Computed properties of Li6OSeI2 (Fm-3m)

Li6OSeI2 was modelled from Na6OSeI2 (Fm-3m) by replacing Na by Li.

How was it computed?
We optimised the atoms and lattice with plane-wave HSE06 in VASP, keeping the symmetry. For comparison we relaxed it with r2SCAN (VASP) and the machine-learned potential SevenNet-l3i5.

Computing times, on virtual CPUs of a shared Intel Xeon server
Method | k-points | One run
HSE06 (VASP) | 3×3×3 | 2.9 min on 4 CPUs
r2SCAN (VASP) | 4×4×4 | 2 min on 1 CPU
LAK (VASP) | 4×4×4 | 3.8 min on 1 CPU
MN12-L (VASP) | 4×4×4 | 13 min on 1 CPU
TPSSh (VASP) | 2×2×2 | 2.4 min on 1 CPU
SevenNet-l3i5 | n/a | under 1 s on 1 CPU
One run is the wall time to compute the 10-atom cell from scratch, at fixed geometry with those k-points, plus any analysis of its bands, orbitals and charges, which differs between methods. Semilocal runs correct the energies, forces and stresses of HSE06 (VASP) for a coarse k-mesh, and a single run's time leaves them out.

Spin-orbit coupling is left out of the properties listed below, though the crystal holds I. The formation energy's elemental references include the I2 molecule. The HSE06 k-mesh is coarse, which can put its gap about 0.05 eV off.

Where are the atoms?
{"space_group": "Fm-3m (No. 225)", "abc_angstrom": [8.949, 8.949, 8.949], "angles": [90, 90, 90], "sites": [["O", "4a", 0, 0, 0], ["Li", "24e", 0, 0, 0.2186], ["Se", "4b", 0, 0, 0.5], ["I", "8c", 0.25, 0.25, 0.25]]}

What is known of its stability?
At 0 K, PBEsol in the program VASP finds no imaginary vibration at the zone centre, though SevenNet-l3i5 finds it unstable, with imaginary vibration at the zone centre (down to 95i cm⁻¹).

What does the calculation predict?
Band gap (eV): HSE06 gives 4.28, r2SCAN gives 3.88
Formation energy (eV/atom): HSE06 gives −1.486, r2SCAN gives −1.577, SevenNet-l3i5 gives −1.337
Volume per atom (Å³): HSE06 gives 17.92, r2SCAN gives 18.12, SevenNet-l3i5 gives 18.53
Bulk modulus (GPa): SevenNet-l3i5 gives 28
Harmonic-mean electron mass (m_e): r2SCAN gives 0.342
Harmonic-mean hole mass (m_e): r2SCAN gives 1.03

In HSE06 the gap is direct. The Bethe-Salpeter method HSE06+BSE in the program VASP has no result, as it failed a test of convergence.